Relaxed structures: Hf4GaGeB2

In Hf4GaGeB2, a fraction x of the Ga atoms was replaced by Al. Every composition used one cell of 16 atoms with 2 of these sites, and the atoms and the lattice relaxed.

Hf4GaGeB2 (Amm2), relaxed in r2SCAN:
{"group": "Amm2", "cell": {"a": 13.884, "b": 3.389, "c": 5.868}, "sites": [["B", "4c", 0.255, 0, 0.3334], ["Ga", "2a", 0, 0, 0.0002], ["Ge", "2b", 0.5, 0, 0.666], ["Hf", "4c", 0.1615, 0, 0.6668], ["Hf", "4c", 0.3483, 0, 0]]}

Hf4GaGeB2 (Amm2), relaxed in PBEsol:
{"group": "Amm2", "cell": {"a": 13.839, "b": 3.356, "c": 5.811}, "sites": [["B", "4c", 0.2546, 0, 0.3334], ["Ga", "2a", 0, 0, 0.0004], ["Ge", "2b", 0.5, 0, 0.6662], ["Hf", "4c", 0.161, 0, 0.6667], ["Hf", "4c", 0.3482, 0, 0.9999]]}

Hf8AlGaGe2B4 (Imm2), relaxed in PBEsol (doubtful: the cells may differ in a second way, such as a distortion that only some of them made, so their differences needn't come from the stated change):
{"group": "Imm2", "cell": {"a": 3.36, "b": 27.859, "c": 5.803}, "sites": [["Al", "2a", 0, 0, 0.957], ["B", "4d", 0, 0.1286, 0.6653], ["B", "4d", 0, 0.3726, 0.6694], ["Ga", "2b", 0, 0.5, 0.0326], ["Ge", "4d", 0, 0.2501, 0.3348], ["Hf", "4d", 0, 0.0803, 0.3346], ["Hf", "4d", 0, 0.1744, 0.0019], ["Hf", "4d", 0, 0.3253, 0], ["Hf", "4d", 0, 0.4171, 0.3325]]}

Hf4AlGeB2 (Amm2), relaxed in r2SCAN:
{"group": "Amm2", "cell": {"a": 14.128, "b": 3.381, "c": 5.853}, "sites": [["Al", "2a", 0, 0, 0.0002], ["B", "4c", 0.2587, 0, 0.3334], ["Ge", "2b", 0.5, 0, 0.6661], ["Hf", "4c", 0.167, 0, 0.6669], ["Hf", "4c", 0.3504, 0, 0.9999]]}

Hf4AlGeB2 (Amm2), relaxed in PBEsol:
{"group": "Amm2", "cell": {"a": 14.073, "b": 3.35, "c": 5.802}, "sites": [["Al", "2a", 0, 0, 0.0001], ["B", "4c", 0.2583, 0, 0.3334], ["Ge", "2b", 0.5, 0, 0.6663], ["Hf", "4c", 0.1666, 0, 0.6668], ["Hf", "4c", 0.3503, 0, 0.9999]]}
